Orthorhombic TaVIr10 from first principles

This crystal was built from MoIr5 (P-62m) by replacing 50% of the Mo by V in an ordered pattern, then replacing Mo by Ta.

We optimised the atoms and lattice with plane-wave r2SCAN in VASP, keeping the symmetry. For comparison we relaxed it with the machine-learned potential PET-OMat-S.

Computing times, on virtual CPUs of a shared Intel Xeon server
Method | k-points | One run
r2SCAN (VASP) | 7×7×7 | 4.1 min on 8 CPUs
PET-OMat-S | n/a | under 1 s on 1 CPU
One run is the wall time to compute the 12-atom cell from scratch, at fixed geometry with those k-points, plus any analysis of its bands, orbitals and charges, which differs between methods.

The density of states is a broadened average over interpolated bands, and can be 20% or more from the value at the Fermi level itself.

{"space_group": "Imm2 (No. 44)", "abc_angstrom": [8.267, 8.762, 4.776], "angles": [90, 90, 90], "sites": [["V", "2a", 0, 0, 0.9992], ["Ta", "2b", 0, 0.5, 0.0003], ["Ir", "4c", 0.3305, 0, 0.9983], ["Ir", "4c", 0.1644, 0, 0.502], ["Ir", "4d", 0, 0.2484, 0.661], ["Ir", "8e", 0.1694, 0.2473, 0.1695]]}

Property | Method and value
Formation energy (eV/atom) | r2SCAN gives −0.336, PET-OMat-S gives −0.323
Volume per atom (Å³) | r2SCAN gives 14.42, PET-OMat-S gives 14.63
Bulk modulus (GPa) | PET-OMat-S gives 316
Density of states within 0.4 eV of E_F (states/eV per atom) | r2SCAN gives 0.85

It has no band gap in r2SCAN, and the states at the Fermi level are mainly Ir d.

At 0 K, PET-OMat-S finds no imaginary vibration in a supercell of 24 atoms.